Relaxed structures: SrTa2Sb2O11

In SrTa2Sb2O11, every Sr atom was replaced by Ca or Ba. Each began in the structure of SrTa2Sb2O11, and the atoms and the lattice relaxed within its symmetry.

SrTa2Sb2O11 (Cm), relaxed in r2SCAN (VASP):
{"group": "Cm", "cell": {"a": 9.328, "b": 5.879, "c": 9.351, "beta": 104.96}, "sites": [["O", "2a", 0.0494, 0.5, 0.0162], ["O", "2a", 0.237, 0.5, 0.7954], ["O", "2a", 0.2482, 0, 0.9955], ["O", "2a", 0.2814, 0, 0.3087], ["O", "2a", 0.4302, 0.5, 0.4654], ["O", "4b", 0.0017, 0.2203, 0.2261], ["O", "4b", 0.1859, 0.2544, 0.5178], ["O", "4b", 0.4566, 0.2765, 0.7397], ["Sb", "2a", 0.0426, 0.5, 0.8129], ["Sb", "2a", 0.4024, 0, 0.1676], ["Sr", "2a", 0.4887, 0.5, 0.9898], ["Ta", "2a", 0.1104, 0, 0.3891], ["Ta", "2a", 0.3147, 0.5, 0.599]]}

CaTa2Sb2O11 (Cm), unstable to distortion according to a learned potential, relaxed in PBEsol (VASP):
{"group": "Cm", "cell": {"a": 9.258, "b": 5.901, "c": 9.159, "beta": 106.53}, "sites": [["Ca", "2a", 0.4943, 0.5, 0.9891], ["O", "2a", 0.0533, 0.5, 0.0265], ["O", "2a", 0.2334, 0, 0.9856], ["O", "2a", 0.2487, 0.5, 0.8076], ["O", "2a", 0.2829, 0, 0.3095], ["O", "2a", 0.4301, 0.5, 0.4652], ["O", "4b", 0.1841, 0.2566, 0.5166], ["O", "4b", 0.4617, 0.2797, 0.7478], ["O", "4b", 0.4928, 0.2894, 0.2144], ["Sb", "2a", 0.0501, 0.5, 0.8196], ["Sb", "2a", 0.3985, 0, 0.1602], ["Ta", "2a", 0.1083, 0, 0.3849], ["Ta", "2a", 0.3166, 0.5, 0.6012]]}

BaTa2Sb2O11 (Cm), relaxed in PBEsol (VASP):
{"group": "Cm", "cell": {"a": 9.615, "b": 5.733, "c": 9.99, "beta": 107.16}, "sites": [["Ba", "2a", 0.4851, 0.5, 0.9944], ["O", "2a", 0.0686, 0.5, 0.9915], ["O", "2a", 0.2453, 0.5, 0.7754], ["O", "2a", 0.2601, 0, 0.0147], ["O", "2a", 0.2624, 0, 0.3192], ["O", "2a", 0.4245, 0.5, 0.4628], ["O", "4b", 0.185, 0.255, 0.5174], ["O", "4b", 0.4609, 0.273, 0.7208], ["O", "4b", 0.4985, 0.2726, 0.2372], ["Sb", "2a", 0.0591, 0.5, 0.8022], ["Sb", "2a", 0.3817, 0, 0.1986], ["Ta", "2a", 0.0971, 0, 0.3992], ["Ta", "2a", 0.3207, 0.5, 0.598]]}

BaTa2Sb2O11 (Cm), held on the lattice of SrTa2Sb2O11, relaxed in r2SCAN (VASP):
{"group": "Cm", "cell": {"a": 9.326, "b": 5.88, "c": 9.351, "beta": 104.98}, "sites": [["Ba", "2a", 0.4901, 0.5, 0.9937], ["O", "2a", 0.0613, 0.5, 0.0174], ["O", "2a", 0.2342, 0.5, 0.7895], ["O", "2a", 0.2633, 0, 0.9889], ["O", "2a", 0.2712, 0, 0.3021], ["O", "2a", 0.4231, 0.5, 0.4601], ["O", "4b", 0.0031, 0.2273, 0.2361], ["O", "4b", 0.1838, 0.2524, 0.522], ["O", "4b", 0.4566, 0.2732, 0.7308], ["Sb", "2a", 0.0415, 0.5, 0.8113], ["Sb", "2a", 0.4017, 0, 0.1722], ["Ta", "2a", 0.1073, 0, 0.3949], ["Ta", "2a", 0.3125, 0.5, 0.5989]]}

BaTa2Sb2O11 (Cm), held on the lattice of SrTa2Sb2O11, relaxed in PBEsol (VASP):
{"group": "Cm", "cell": {"a": 9.341, "b": 5.888, "c": 9.338, "beta": 105.11}, "sites": [["Ba", "2a", 0.4944, 0.5, 0.9954], ["O", "2a", 0.0635, 0.5, 0.0228], ["O", "2a", 0.2356, 0.5, 0.792], ["O", "2a", 0.2624, 0, 0.9814], ["O", "2a", 0.265, 0, 0.2941], ["O", "2a", 0.4276, 0.5, 0.4656], ["O", "4b", 0.1865, 0.2524, 0.5199], ["O", "4b", 0.4568, 0.2753, 0.7345], ["O", "4b", 0.4986, 0.2757, 0.2355], ["Sb", "2a", 0.0418, 0.5, 0.8143], ["Sb", "2a", 0.4002, 0, 0.1674], ["Ta", "2a", 0.1064, 0, 0.3932], ["Ta", "2a", 0.3127, 0.5, 0.6009]]}
